Trigonal Sn5SiN8 from first principles

Sn5SiN8 was modelled from Si3N4 (Fd-3m) by replacing 83.3% of the Si by Sn in an ordered pattern.

How was it computed?
Structure relaxed by HSE06 in our DFT code. Relaxed separately: r2SCAN (our DFT code) and the machine-learned potential PET-OMAD-S+D3(BJ).

Computing times, on virtual CPUs of a shared AMD EPYC server
Method | k-points | One run
HSE06 (our DFT code) | 6×6×6 | 45 s on 6 CPUs
HSE06 (VASP) | 3×3×3 | not given
r2SCAN (our DFT code) | 6×6×6 | 46 s on 1 CPU
GLLB-SC (GPAW) | 6×6×6 | not given
DD-RSH-CAM (our DFT code) | 3×3×3 | 68 s on 1 CPU
G0W0@r2SCAN (VASP) | 3×3×3 | not given
PET-OMAD-S+D3(BJ) | n/a | under 1 s on 1 CPU
One run is the wall time to compute the 14-atom cell from scratch, at fixed geometry with those k-points, plus any analysis of its bands, orbitals and charges, which differs between methods. One run of DD-RSH-CAM (our DFT code) leaves out the run for its permittivity. Semilocal runs correct the energies, forces and stresses of HSE06 (VASP) for a coarse k-mesh, and a single run's time leaves them out.

What does the calculation predict?
Band gap (eV): HSE06 gives 1.74, r2SCAN gives 0.86
Formation energy (eV/atom): HSE06 gives 0.113, r2SCAN gives −0.026, PET-OMAD-S+D3(BJ) gives −0.212
Volume per atom (Å³): HSE06 gives 12.18, r2SCAN gives 12.33, PET-OMAD-S+D3(BJ) gives 12.11
Bulk modulus (GPa): PET-OMAD-S+D3(BJ) gives 194

In HSE06 the gap is direct; the valence edge is mainly N p; the conduction edge is mainly N s and Sn s. In VASP, HSE06 gives a formation energy of 0.059 eV/atom.

What is known of its stability?
At 0 K, PBEsol in our DFT code finds no imaginary vibration at the zone centre. In HSE06 it is unstable against its elements.

Where are the atoms?
The crystal is trigonal (R-3m). Its primitive cell in fractional coordinates:
a, b, c = 6.216, 6.233, 6.233 Å; α, β, γ = 60°, 59.91°, 59.91°
N 0.8606 0.8996 0.8996
N 0.3894 0.3504 0.3504
N 0.9064 0.3645 0.3645
N 0.3436 0.8855 0.8855
N 0.8606 0.8996 0.3403
N 0.3894 0.3504 0.9097
N 0.3894 0.9097 0.3504
N 0.8606 0.3403 0.8996
Sn 0.7425 0.7525 0.7525
Sn 0.5075 0.4975 0.4975
Sn 0.125 0.125 0.125
Sn 0.125 0.125 0.625
Sn 0.125 0.625 0.125
Si 0.625 0.125 0.125